Relaxed structures: Cu2WP2Cl2

In a sheet of Cu2WP2Cl2, one W atom in 4 was replaced by Nb or Ta. All runs used one cell of 28 atoms, in which the atoms and the in-plane lattice relaxed.

A sheet of Cu2WP2Cl2, relaxed in r2SCAN:
28
Lattice="10.9792 -0.2034 0 -0.8701 10.9465 0 0 0 15.7028" pbc="T T F"
P 9.742 0.961 6.482
P 4.252 1.063 6.482
P 6.292 4.207 6.482
P 0.802 4.309 6.482
P 9.307 6.434 6.482
P 3.817 6.536 6.482
P 5.857 9.68 6.482
P 0.367 9.782 6.482
Cu 8.234 -0.153 7.715
Cu 2.745 -0.051 7.715
Cu 5.272 2.635 7.715
Cu -0.218 2.737 7.715
Cu 7.799 5.321 7.715
Cu 2.31 5.422 7.715
Cu 4.837 8.108 7.715
Cu -0.653 8.21 7.715
W 5.49 -0.102 7.945
W 0 0 7.945
W 5.055 5.372 7.945
W -0.435 5.473 7.945
Cl 6.812 1.303 9.244
Cl 1.322 1.405 9.244
Cl 9.222 3.865 9.244
Cl 3.732 3.967 9.244
Cl 6.377 6.777 9.244
Cl 0.887 6.878 9.244
Cl 8.787 9.338 9.244
Cl 3.297 9.44 9.244

A sheet of Cu2WP2Cl2, relaxed in PBEsol:
28
Lattice="10.8624 -0.2014 0 -0.8611 10.8301 0 0 0 15.7028" pbc="T T F"
P 9.631 0.957 6.478
P 4.2 1.058 6.478
P 6.232 4.156 6.478
P 0.801 4.256 6.478
P 9.201 6.372 6.478
P 3.769 6.473 6.478
P 5.801 9.571 6.478
P 0.37 9.671 6.478
Cu 8.147 -0.151 7.736
Cu 2.716 -0.05 7.736
Cu 5.216 2.607 7.736
Cu -0.215 2.708 7.736
Cu 7.716 5.264 7.736
Cu 2.285 5.365 7.736
Cu 4.785 8.022 7.736
Cu -0.646 8.123 7.736
W 5.431 -0.101 7.959
W 0 0 7.959
W 5.001 5.314 7.959
W -0.431 5.415 7.959
Cl 6.759 1.31 9.22
Cl 1.327 1.411 9.22
Cl 9.104 3.803 9.22
Cl 3.673 3.904 9.22
Cl 6.328 6.725 9.22
Cl 0.897 6.826 9.22
Cl 8.674 9.218 9.22
Cl 3.243 9.319 9.22

Nb substituting for W in a sheet of Cu2WP2Cl2, 1 in 4, spin-polarized, relaxed in r2SCAN:
28
Lattice="10.9887 -0.0048 0 -0.6725 10.9682 0 0 0 15.7028" pbc="T T F"
P 4.282 1.195 6.434
P 0.932 4.347 6.434
P 6.399 4.314 6.43
P 3.917 6.649 6.43
P 9.384 6.616 6.434
P 6.034 9.769 6.434
P 9.778 1.135 6.711
P 0.538 9.829 6.711
Cu 2.759 0.14 7.695
Cu 5.366 2.74 7.654
Cu -0.028 2.763 7.695
Cu 7.908 5.441 7.654
Cu 2.409 5.522 7.654
Cu 4.95 8.224 7.654
Cu 10.344 8.201 7.695
Cu 7.557 10.824 7.695
W 5.494 -0.002 7.893
W -0.336 5.484 7.893
W 5.158 5.482 7.888
Nb 0 0 8.307
Cl 6.838 1.384 9.19
Cl 3.842 4.083 9.195
Cl 9.351 4.053 9.19
Cl 0.966 6.91 9.19
Cl 6.474 6.88 9.195
Cl 3.478 9.58 9.19
Cl 1.452 1.544 9.382
Cl 8.864 9.42 9.382

Nb substituting for W in a sheet of Cu2WP2Cl2, 1 in 4, spin-polarized, relaxed in PBEsol:
28
Lattice="10.8649 -0.0036 0 -0.6637 10.8446 0 0 0 15.7028" pbc="T T F"
P 4.224 1.187 6.438
P 0.928 4.289 6.438
P 6.335 4.259 6.433
P 3.866 6.582 6.433
P 9.273 6.553 6.438
P 5.977 9.654 6.438
P 9.667 1.124 6.68
P 0.535 9.717 6.68
Cu 2.724 0.129 7.718
Cu -0.037 2.727 7.718
Cu 5.302 2.711 7.68
Cu 7.818 5.384 7.68
Cu 2.383 5.457 7.68
Cu 4.899 8.131 7.68
Cu 10.238 8.114 7.718
Cu 7.477 10.712 7.718
W 5.432 -0.002 7.914
W -0.332 5.422 7.914
W 5.101 5.421 7.91
Nb 0 0 8.295
Cl 6.785 1.391 9.168
Cl 3.779 4.016 9.179
Cl 9.225 3.984 9.168
Cl 6.422 6.825 9.179
Cl 0.976 6.857 9.168
Cl 3.416 9.45 9.168
Cl 1.449 1.54 9.34
Cl 8.752 9.301 9.34

Ta substituting for W in a sheet of Cu2WP2Cl2, 1 in 4, spin-polarized, relaxed in r2SCAN:
28
Lattice="11.0057 -0.0216 0 -0.6903 10.9841 0 0 0 15.7028" pbc="T T F"
P 4.294 1.19 6.446
P 0.927 4.359 6.446
P 9.389 6.604 6.446
P 6.021 9.773 6.446
P 6.398 4.315 6.455
P 3.918 6.648 6.455
P 9.795 1.118 6.651
P 0.521 9.845 6.651
Cu 2.784 0.072 7.663
Cu 5.362 2.738 7.671
Cu -0.097 2.783 7.663
Cu 7.908 5.444 7.671
Cu 2.407 5.518 7.671
Cu 4.953 8.224 7.671
Cu 10.413 8.179 7.663
Cu 7.531 10.89 7.663
W 5.503 -0.011 7.906
W -0.345 5.492 7.906
W 5.158 5.481 7.914
Ta 0 0 8.252
Cl 6.863 1.374 9.19
Cl 9.361 4.028 9.19
Cl 3.838 4.078 9.216
Cl 0.954 6.934 9.19
Cl 6.478 6.884 9.216
Cl 3.452 9.588 9.19
Cl 1.402 1.49 9.404
Cl 8.913 9.472 9.404

Ta substituting for W in a sheet of Cu2WP2Cl2, 1 in 4, spin-polarized, relaxed in PBEsol:
28
Lattice="10.88 -0.0159 0 -0.6769 10.8589 0 0 0 15.7028" pbc="T T F"
P 4.236 1.185 6.45
P 0.926 4.3 6.45
P 6.335 4.261 6.455
P 9.277 6.543 6.45
P 3.868 6.582 6.455
P 5.967 9.658 6.45
P 9.68 1.113 6.622
P 0.523 9.73 6.622
Cu 2.743 0.073 7.688
Cu -0.094 2.743 7.688
Cu 5.302 2.71 7.698
Cu 7.821 5.386 7.698
Cu 2.382 5.457 7.698
Cu 4.901 8.133 7.698
Cu 10.297 8.1 7.688
Cu 7.46 10.77 7.688
W 5.44 -0.008 7.926
W -0.338 5.429 7.926
W 5.102 5.422 7.934
Ta 0 0 8.244
Cl 6.81 1.382 9.168
Cl 3.776 4.013 9.198
Cl 9.238 3.962 9.168
Cl 6.427 6.83 9.198
Cl 0.966 6.881 9.168
Cl 3.393 9.461 9.168
Cl 1.41 1.499 9.355
Cl 8.793 9.344 9.355
